Relaxed structures: Te

Films of Te with (10-11) faces were cut to different thicknesses. Each has the bulk's composition, and bare surfaces. The in-plane lattice was held at the bulk's, and all atoms relaxed.

The (10-11) surface of Te (P3121), 9.5 Å film, relaxed in PBE (VASP):
9
Lattice="7.4708 -0.0754 0 -1.3215 4.3187 0 0 0 19.6151" pbc="T T F"
Te 2.325 4.173 6.692
Te 1.024 0.991 6.767
Te 5.281 2.237 6.853
Te 5.747 2.419 9.674
Te 1.082 1.296 9.808
Te 2.736 3.86 9.942
Te 1.301 1.076 12.848
Te 3.224 3.969 12.762
Te 5.912 2.909 12.923

The (10-11) surface of Te (P3121), 12.6 Å film, relaxed in PBE (VASP):
12
Lattice="7.4708 -0.0754 0 -1.3215 4.3187 0 0 0 22.7714" pbc="T T F"
Te 1.239 1.456 6.391
Te 2.759 3.78 6.621
Te 6.016 2.394 6.686
Te 5.955 2.548 9.639
Te 2.74 3.902 9.794
Te 1.215 1.463 9.903
Te 5.774 2.858 12.868
Te 3.146 4.026 12.977
Te 1.239 1.105 13.133
Te 1.275 0.943 16.086
Te 3.199 3.915 16.15
Te 5.759 2.839 16.381

The (10-11) surface of Te (P3121), 15.8 Å film, relaxed in PBE (VASP):
15
Lattice="7.4708 -0.0754 0 -1.3215 4.3187 0 0 0 25.9276" pbc="T T F"
Te 1.195 0.984 6.606
Te 2.444 4.163 6.639
Te 5.429 2.247 6.793
Te 5.823 2.447 9.595
Te 1.144 1.399 9.772
Te 2.722 3.828 9.911
Te 3.229 4.066 12.939
Te 1.397 1.144 12.989
Te 5.923 2.978 12.964
Te 1.95 1.231 16.017
Te 4.617 0.1 16.155
Te 6.303 2.593 16.333
Te -0.73 2.724 19.134
Te 1.993 1.663 19.289
Te 3.486 4.047 19.322

The (10-11) surface of Te (P3121), 18.9 Å film, relaxed in PBE (VASP):
18
Lattice="7.4708 -0.0754 0 -1.3215 4.3187 0 0 0 29.0839" pbc="T T F"
Te 1.526 0.886 6.283
Te 6.044 2.773 6.629
Te 2.785 4.166 6.568
Te 6.193 2.603 9.528
Te 2.963 3.935 9.654
Te 1.37 1.532 9.753
Te 3.421 4.018 12.746
Te 6.063 2.907 12.862
Te 1.566 1.12 13.093
Te 1.85 1.207 15.991
Te 4.594 0.096 16.222
Te 6.162 2.495 16.337
Te 1.782 1.658 19.331
Te 6.588 2.682 19.43
Te 3.334 4.09 19.556
Te 4.685 -0.005 22.454
Te -0.865 3.049 22.516
Te 2.014 1.035 22.8
